Ag2SbTe2Se (Cmc21)

The starting structure is a calculated one from the Alexandria database (agm004751383).

How was it computed?
Our DFT code relaxed the cell in PBEsol, with our DFT code's soft PAW datasets, plane waves to 420 eV, Gaussian smearing of 0.1 eV. That geometry also served for the hybrid HSE06 (our DFT code). A copy was also relaxed with the machine-learned potential PET-OMat-S and r2SCAN (VASP).

Computing times, on virtual CPUs of a shared AMD EPYC server
Method | k-points | One run
PBEsol (our DFT code) | 5×5×4 | 2.1 min on 1 CPU
r2SCAN-L (VASP) | 5×5×4 | not given
OFR2 (VASP) | 5×5×4 | not given
r2SCAN (VASP) | 5×5×4 | not given
r2SCAN (our DFT code) | 5×5×4 | 68 s on 2 CPUs
HSE06 (our DFT code) | 5×5×4 | 3.3 min on 8 CPUs
PET-OMat-S | n/a | under 1 s on 1 CPU
One run is the wall time to compute the 12-atom cell from scratch, at fixed geometry with those k-points, plus any analysis of its bands, orbitals and charges, which differs between methods.

HSE06 tends to make a metal's bands too wide and its moments too large, so a GGA is often nearer to measurement. The density of states is a broadened average over interpolated bands, and can be 20% or more from the value at the Fermi level itself.

Where are the atoms?
data_Ag2SbTe2Se
_symmetry_space_group_name_H-M 'Cmc21'
_symmetry_Int_Tables_number 36
_cell_length_a 12.25
_cell_length_b 7.206
_cell_length_c 7.813
_cell_angle_alpha 90
_cell_angle_beta 90
_cell_angle_gamma 90
loop_
_atom_site_label
_atom_site_fract_x
_atom_site_fract_y
_atom_site_fract_z
Se1 0 0.0677 0.1084
Ag1 0.1618 0.2642 0.0057
Sb1 0 0.2546 0.4648
Te1 0.3318 0.1039 0.179

What does the calculation predict?
Property | Method and value
Formation energy (eV/atom) | PBEsol gives 0.012, PET-OMat-S gives −0.062, r2SCAN gives −0.061
Volume per atom (Å³) | PBEsol gives 28.73, PET-OMat-S gives 32.92, r2SCAN gives 30.75
Bulk modulus (GPa) | PBEsol gives 16, PET-OMat-S gives 31
Density of states within 0.4 eV of E_F (states/eV per atom) | PBEsol gives 0.60, HSE06 gives 0.54, r2SCAN gives 0.64
Shear modulus (GPa) | PBEsol gives 4, PET-OMat-S gives 4
Debye temperature from elasticity (K) | PBEsol gives 88, PET-OMat-S gives 90
Highest phonon at Γ (cm⁻¹) | PBEsol gives 209, PET-OMat-S gives 186

It has no band gap in PBEsol. It has none in HSE06 either.

What is known of its stability?
At 0 K, PBEsol finds no imaginary vibration at the zone centre.